Crystal record: BaMn2As4 (Fddd)

The starting structure is that of BaCu2P4 (Fddd), with Cu replaced by Mn, and P replaced by As.

Method
VASP relaxed the atoms and the lattice in PBE, with PBE PAW potentials (Mn_pv, As, Ba_sv_GW), a 520 eV cutoff, Gaussian smearing of 0.1 eV and 5×5×5 k-points along the computed cell's own vectors. The spins are collinear and spin–orbit coupling is left out, so no moment has an orbital part. An atom's moment is the part within a sphere round it, so the atoms' moments needn't add up to the cell's. In a test, such moments on V to Ni lay typically 0.2 to 0.4 μB from measured ordered moments. In a test, a search of spin orders like the one below ended with antiparallel spins for three in four known antiferromagnets, and with parallel ones for seven in eight ferromagnets.

Computing times, on virtual CPUs of a shared Intel Xeon server
Method | k-points | Work | Runs | Total CPU time
PBE (VASP) | 5×5×5 | 1 cell of 14 atoms, relaxed | 7 | 7 h
A total includes any relaxation, mostly from another method's geometry, and further runs for band edges, spin states, other properties or references, whose cells and meshes can differ.

The PBE formation energy is against the pure elements, each relaxed by the same method, and has no fitted corrections. In a test on known compounds, such values lay typically 0.05 eV per atom from measured enthalpies, and over 0.18 in one case of ten. It doesn't show whether the crystal is stable against other compounds.

Structure
The crystal is orthorhombic, Fddd (No. 70, origin choice 1), with a = 5.814 Å, b = 9.913 Å, c = 21.591 Å. These and the sites are of the conventional cell, and the computed one has 14 atoms.

Element | Site | Position | Spin moment in PBE (μB)
Mn | 16g | 0, 0, 0.1238 | 1.62
As | 32h | 0.2977, 0.0634, 0.1889 | −0.06
Ba | 8b | 0, 0, 1/2 | 0.00

Results
Property | Method and value
Net spin moment of the 14-atom cell | PBE gives 5.93 μB
Formation energy | PBE gives −0.364 eV/atom
Volume | PBE gives 22.22 Å³ per atom

In PBE the state given has parallel spins, and no gap or one of under 0.1 eV. Its spins started with sizes of 4 μB on Mn. The crystal was first relaxed from a start with parallel spins, and two other patterns of signs were then tried at that geometry. The first state is the one given. The nearest other had antiparallel spins that cancel, and lay 14 meV per atom of Mn above it. An order that wasn't tried may lie lower. The relaxation kept the symmetry of the atoms and their starting spins. Any distortions of under 0.02 Å were then averaged out.